Crystal record: Ca3Au4Ge2 (C2/m)

The starting structure is a calculated one from the Alexandria database (agm003337654).

Method
Our DFT code relaxed the cell in r2SCAN, with our DFT code's soft PAW datasets, plane waves to 500 eV, Gaussian smearing of 0.1 eV. A copy was also relaxed with PBEsol (our DFT code) and the machine-learned potential PET-OMAD-S.

Computing times, on virtual CPUs of a shared AMD EPYC server
Method | k-points | One run
r2SCAN (our DFT code) | 7×7×4 | 86 s on 1 CPU
r2SCAN (VASP) | 7×7×4 | not given
PBEsol (our DFT code) | 7×7×4 | 52 s on 1 CPU
OFR2 (VASP) | 7×7×4 | not given
r2SCAN+SOC (our DFT code) | 7×7×4 | 1.9 min on 2 CPUs
HSE06 (our DFT code) | 7×7×4 | 72 s on 8 CPUs
PET-OMAD-S | n/a | under 1 s on 1 CPU
One run is the wall time to compute the 9-atom cell from scratch, at fixed geometry with those k-points, plus any analysis of its bands, orbitals and charges, which differs between methods.

The density of states is a broadened average over interpolated bands, and can be 20% or more from the value at the Fermi level itself.

Properties
Formation energy (eV/atom): r2SCAN gives −0.742, PBEsol gives −0.709, PET-OMAD-S gives −0.696
Volume per atom (Å³): r2SCAN gives 21.78, PBEsol gives 21.19, PET-OMAD-S gives 21.27
Bulk modulus (GPa): PBEsol gives 69, PET-OMAD-S gives 68
Density of states at E_F (states/eV per atom): r2SCAN gives 0.42, PBEsol gives 0.43
Shear modulus (GPa): PBEsol gives 29, PET-OMAD-S gives 28
Debye temperature from elasticity (K): PBEsol gives 216, PET-OMAD-S gives 210
Highest phonon at Γ (cm⁻¹): PBEsol gives 224, PET-OMAD-S gives 221

It has no band gap in r2SCAN. It has none in HSE06 either.

Stability
At 0 K, PBEsol finds no imaginary vibration at the zone centre.

Structure
data_Ca3Au4Ge2
_symmetry_space_group_name_H-M 'C2/m'
_symmetry_Int_Tables_number 12
_cell_length_a 10.678
_cell_length_b 4.551
_cell_length_c 8.756
_cell_angle_alpha 90
_cell_angle_beta 112.84
_cell_angle_gamma 90
loop_
_atom_site_label
_atom_site_fract_x
_atom_site_fract_y
_atom_site_fract_z
Ca1 0 0 0
Ca2 0.3566 0 0.3139
Ge1 0.6504 0 0.32
Au1 0.0921 0 0.4125
Au2 0.7189 0 0.0694